Relaxed structures: AgCuCl2

Hydrostatic pressure was applied to AgCuCl2. The atoms and the lattice relaxed at each pressure.

AgCuCl2 (R-3m), at 4 GPa, relaxed in PBEsol:
{"group": "R-3m", "cell": {"a": 3.478, "c": 19.218}, "sites": [["Ag", "3a", 0, 0, 0], ["Cl", "6c", 0, 0, 0.2394], ["Cu", "3b", 0, 0, 0.5]]}

AgCuCl2 (R-3m), at 8 GPa, relaxed in PBEsol:
{"group": "R-3m", "cell": {"a": 3.39, "c": 19.33}, "sites": [["Ag", "3a", 0, 0, 0], ["Cl", "6c", 0, 0, 0.2395], ["Cu", "3b", 0, 0, 0.5]]}

AgCuCl2 (R-3m), at 12 GPa, relaxed in PBEsol:
{"group": "R-3m", "cell": {"a": 3.317, "c": 19.437}, "sites": [["Ag", "3a", 0, 0, 0], ["Cl", "6c", 0, 0, 0.2396], ["Cu", "3b", 0, 0, 0.5]]}

AgCuCl2 (R-3m), at 16 GPa, relaxed in PBEsol:
{"group": "R-3m", "cell": {"a": 3.257, "c": 19.515}, "sites": [["Ag", "3a", 0, 0, 0], ["Cl", "6c", 0, 0, 0.2398], ["Cu", "3b", 0, 0, 0.5]]}
